Relaxed structures: Sc3Al2N5

Biaxial strain was applied to Sc3Al2N5 in the (0001) plane. Positive strain is tensile. Indices refer to the conventional cell of the ordered crystal (R-3m). On the cubic axes of the simpler crystal in which Al and Sc aren't told apart, (0001) is of the type {111}. The atoms and the rest of the lattice relaxed, so that the only stress is the imposed one.

Sc3Al2N5 (R-3m), relaxed in HSE06 (our DFT code):
{"group": "R-3m", "cell": {"a": 3.061, "c": 37.194}, "sites": [["Al", "6c", 0, 0, 0.399], ["N", "3b", 0, 0, 0.5], ["N", "6c", 0, 0, 0.096], ["N", "6c", 0, 0, 0.298], ["Sc", "3a", 0, 0, 0], ["Sc", "6c", 0, 0, 0.2021]]}

Sc3Al2N5 (R-3m), relaxed in r2SCAN-L (VASP):
{"group": "R-3m", "cell": {"a": 3.066, "c": 37.273}, "sites": [["Al", "6c", 0, 0, 0.399], ["N", "3b", 0, 0, 0.5], ["N", "6c", 0, 0, 0.0957], ["N", "6c", 0, 0, 0.2978], ["Sc", "3a", 0, 0, 0], ["Sc", "6c", 0, 0, 0.2021]]}

Sc3Al2N5 (R-3m), +1% biaxial strain in the (0001) plane, relaxed in HSE06 (our DFT code):
{"group": "R-3m", "cell": {"a": 3.092, "c": 37.065}, "sites": [["Al", "6c", 0, 0, 0.399], ["N", "3b", 0, 0, 0.5], ["N", "6c", 0, 0, 0.0961], ["N", "6c", 0, 0, 0.2981], ["Sc", "3a", 0, 0, 0], ["Sc", "6c", 0, 0, 0.2021]]}

Sc3Al2N5 (R-3m), +1% biaxial strain in the (0001) plane, relaxed in PBEsol (our DFT code):
{"group": "R-3m", "cell": {"a": 3.088, "c": 36.964}, "sites": [["Al", "6c", 0, 0, 0.3991], ["N", "3b", 0, 0, 0.5], ["N", "6c", 0, 0, 0.0962], ["N", "6c", 0, 0, 0.2981], ["Sc", "3a", 0, 0, 0], ["Sc", "6c", 0, 0, 0.202]]}

Sc3Al2N5 (R-3m), +1% biaxial strain in the (0001) plane, relaxed in r2SCAN (our DFT code):
{"group": "R-3m", "cell": {"a": 3.098, "c": 37.171}, "sites": [["Al", "6c", 0, 0, 0.399], ["N", "3b", 0, 0, 0.5], ["N", "6c", 0, 0, 0.096], ["N", "6c", 0, 0, 0.298], ["Sc", "3a", 0, 0, 0], ["Sc", "6c", 0, 0, 0.2021]]}

Sc3Al2N5 (R-3m), +1% biaxial strain in the (0001) plane, relaxed in r2SCAN-L (VASP):
{"group": "R-3m", "cell": {"a": 3.097, "c": 37.132}, "sites": [["Al", "6c", 0, 0, 0.399], ["N", "3b", 0, 0, 0.5], ["N", "6c", 0, 0, 0.0958], ["N", "6c", 0, 0, 0.2979], ["Sc", "3a", 0, 0, 0], ["Sc", "6c", 0, 0, 0.2021]]}

Sc3Al2N5 (R-3m), +2% biaxial strain in the (0001) plane, relaxed in HSE06 (our DFT code):
{"group": "R-3m", "cell": {"a": 3.122, "c": 36.936}, "sites": [["Al", "6c", 0, 0, 0.399], ["N", "3b", 0, 0, 0.5], ["N", "6c", 0, 0, 0.0962], ["N", "6c", 0, 0, 0.2981], ["Sc", "3a", 0, 0, 0], ["Sc", "6c", 0, 0, 0.2021]]}

Sc3Al2N5 (R-3m), +2% biaxial strain in the (0001) plane, relaxed in PBEsol (our DFT code):
{"group": "R-3m", "cell": {"a": 3.119, "c": 36.819}, "sites": [["Al", "6c", 0, 0, 0.3991], ["N", "3b", 0, 0, 0.5], ["N", "6c", 0, 0, 0.0963], ["N", "6c", 0, 0, 0.2982], ["Sc", "3a", 0, 0, 0], ["Sc", "6c", 0, 0, 0.202]]}

Sc3Al2N5 (R-3m), +2% biaxial strain in the (0001) plane, relaxed in r2SCAN (our DFT code):
{"group": "R-3m", "cell": {"a": 3.128, "c": 37.04}, "sites": [["Al", "6c", 0, 0, 0.399], ["N", "3b", 0, 0, 0.5], ["N", "6c", 0, 0, 0.0961], ["N", "6c", 0, 0, 0.298], ["Sc", "3a", 0, 0, 0], ["Sc", "6c", 0, 0, 0.2021]]}

Sc3Al2N5 (R-3m), +2% biaxial strain in the (0001) plane, relaxed in r2SCAN-L (VASP):
{"group": "R-3m", "cell": {"a": 3.128, "c": 36.992}, "sites": [["Al", "6c", 0, 0, 0.3991], ["N", "3b", 0, 0, 0.5], ["N", "6c", 0, 0, 0.0959], ["N", "6c", 0, 0, 0.2979], ["Sc", "3a", 0, 0, 0], ["Sc", "6c", 0, 0, 0.2021]]}

Sc3Al2N5 (R-3m), +3% biaxial strain in the (0001) plane, relaxed in HSE06 (our DFT code):
{"group": "R-3m", "cell": {"a": 3.153, "c": 36.806}, "sites": [["Al", "6c", 0, 0, 0.399], ["N", "3b", 0, 0, 0.5], ["N", "6c", 0, 0, 0.0962], ["N", "6c", 0, 0, 0.2982], ["Sc", "3a", 0, 0, 0], ["Sc", "6c", 0, 0, 0.202]]}

Sc3Al2N5 (R-3m), +3% biaxial strain in the (0001) plane, relaxed in PBEsol (our DFT code):
{"group": "R-3m", "cell": {"a": 3.149, "c": 36.674}, "sites": [["Al", "6c", 0, 0, 0.3991], ["N", "3b", 0, 0, 0.5], ["N", "6c", 0, 0, 0.0963], ["N", "6c", 0, 0, 0.2982], ["Sc", "3a", 0, 0, 0], ["Sc", "6c", 0, 0, 0.202]]}

Sc3Al2N5 (R-3m), +3% biaxial strain in the (0001) plane, relaxed in r2SCAN (our DFT code):
{"group": "R-3m", "cell": {"a": 3.159, "c": 36.909}, "sites": [["Al", "6c", 0, 0, 0.399], ["N", "3b", 0, 0, 0.5], ["N", "6c", 0, 0, 0.0961], ["N", "6c", 0, 0, 0.2981], ["Sc", "3a", 0, 0, 0], ["Sc", "6c", 0, 0, 0.202]]}

Sc3Al2N5 (R-3m), +3% biaxial strain in the (0001) plane, relaxed in r2SCAN-L (VASP):
{"group": "R-3m", "cell": {"a": 3.158, "c": 36.851}, "sites": [["Al", "6c", 0, 0, 0.3991], ["N", "3b", 0, 0, 0.5], ["N", "6c", 0, 0, 0.096], ["N", "6c", 0, 0, 0.298], ["Sc", "3a", 0, 0, 0], ["Sc", "6c", 0, 0, 0.2021]]}

Sc3Al2N5 (R-3m), +3% biaxial strain in the (0001) plane, other dimensions held, relaxed in HSE06 (our DFT code):
{"group": "R-3m", "cell": {"a": 3.153, "c": 37.194}, "sites": [["Al", "6c", 0, 0, 0.399], ["N", "3b", 0, 0, 0.5], ["N", "6c", 0, 0, 0.0962], ["N", "6c", 0, 0, 0.2982], ["Sc", "3a", 0, 0, 0], ["Sc", "6c", 0, 0, 0.202]]}

Sc3Al2N5 (R-3m), +3% biaxial strain in the (0001) plane, other dimensions held, relaxed in PBEsol (our DFT code):
{"group": "R-3m", "cell": {"a": 3.149, "c": 37.108}, "sites": [["Al", "6c", 0, 0, 0.3991], ["N", "3b", 0, 0, 0.5], ["N", "6c", 0, 0, 0.0964], ["N", "6c", 0, 0, 0.2982], ["Sc", "3a", 0, 0, 0], ["Sc", "6c", 0, 0, 0.2019]]}

Sc3Al2N5 (R-3m), +3% biaxial strain in the (0001) plane, other dimensions held, relaxed in r2SCAN (our DFT code):
{"group": "R-3m", "cell": {"a": 3.159, "c": 37.302}, "sites": [["Al", "6c", 0, 0, 0.3991], ["N", "3b", 0, 0, 0.5], ["N", "6c", 0, 0, 0.0961], ["N", "6c", 0, 0, 0.2981], ["Sc", "3a", 0, 0, 0], ["Sc", "6c", 0, 0, 0.202]]}

Sc3Al2N5 (R-3m), +3% biaxial strain in the (0001) plane, other dimensions held, relaxed in r2SCAN-L (VASP):
{"group": "R-3m", "cell": {"a": 3.158, "c": 37.273}, "sites": [["Al", "6c", 0, 0, 0.3991], ["N", "3b", 0, 0, 0.5], ["N", "6c", 0, 0, 0.096], ["N", "6c", 0, 0, 0.298], ["Sc", "3a", 0, 0, 0], ["Sc", "6c", 0, 0, 0.2021]]}
